Relaxed structures: HgZnSTe

In HgZnSTe, every Zn atom was replaced by Cu or Cd. Each began in the structure of HgZnSTe, and the atoms and the lattice relaxed within its symmetry.

HgCdSTe (R3m), relaxed in PBE (VASP):
{"group": "R3m", "cell": {"a": 4.458, "c": 43.821}, "sites": [["Cd", "3a", 0, 0, 0.2457], ["Cd", "3a", 0, 0, 0.5045], ["Hg", "3a", 0, 0, 0.0041], ["Hg", "3a", 0, 0, 0.7467], ["S", "3a", 0, 0, 0.0627], ["S", "3a", 0, 0, 0.563], ["Te", "3a", 0, 0, 0.3111], ["Te", "3a", 0, 0, 0.8121]]}

HgCdSTe (R3m), held on the lattice of HgZnSTe, relaxed in PBE (VASP):
{"group": "R3m", "cell": {"a": 4.291, "c": 42.457}, "sites": [["Cd", "3a", 0, 0, 0.495], ["Cd", "3a", 0, 0, 0.7549], ["Hg", "3a", 0, 0, 0.2537], ["Hg", "3a", 0, 0, 0.9954], ["S", "3a", 0, 0, 0.4364], ["S", "3a", 0, 0, 0.9367], ["Te", "3a", 0, 0, 0.1884], ["Te", "3a", 0, 0, 0.6896]]}
